Trigonal SrAl2HfO6 from first principles

This crystal was modelled from BaAl2HfO6 (R32; itself made from LaAlO3 by substitution) by replacing Ba by Sr.

How was it computed?
GPAW relaxed the cell in PBE, with GPAW's PBE PAW data sets, plane waves to 800 eV, Gaussian smearing of 0.02 eV. That geometry also served for PBEsol (VASP). A copy was also relaxed with the machine-learned potential MACE-MPA-0+D3(BJ).

Computing times, on virtual CPUs of a shared server
Method | k-points | One run
PBE (GPAW) | 6×6×6 | 4.4 min on 4 CPUs
PBEsol (VASP) | 6×6×6 | not given
MACE-MPA-0+D3(BJ) | n/a | under 1 s on 1 CPU
One run is the wall time to compute the 10-atom cell from scratch, at fixed geometry with those k-points, plus any analysis of its bands, orbitals and charges, which differs between methods.

A machine-learned potential finds that this structure, once disturbed, distorts and gains at least 77 meV per atom.

Where are the atoms?
The crystal is trigonal (R32). Its primitive cell in extended XYZ format, in Å:
10
Lattice="2.6583 1.5348 4.3069 -2.6583 1.5348 4.3069 0 -3.0696 4.3069" pbc="T T T"
O 1.625 -0.255 4.307
O -1.033 -1.28 4.307
O -0.592 1.535 4.307
O 1.189 2.059 6.46
O -2.378 0 6.46
O 1.189 -2.059 6.46
Al 0 0 9.732
Al 0 0 3.189
Sr 0 0 6.46
Hf 0 0 0

Sr has 3 O at 2.38 Å; Hf has 3 O at 2.07 Å; Al has 6 O at 1.87 to 1.99 Å.

What does the calculation predict?
Property | Method and value
Band gap (eV) | PBE gives 3.63, PBEsol gives 3.55
Formation energy (eV/atom) | PBE gives −2.933, MACE-MPA-0+D3(BJ) gives −3.257
Volume per atom (Å³) | PBE gives 10.54, MACE-MPA-0+D3(BJ) gives 10.28
Harmonic-mean electron mass (m_e) | PBEsol gives 0.604

In PBE the gap is nearly direct; the valence edge is mainly O p; the conduction edge is mainly Hf d.

What is known of its stability?
At 0 K, MACE-MPA-0+D3(BJ) finds it unstable, with imaginary vibration at the zone centre (down to 231i cm⁻¹).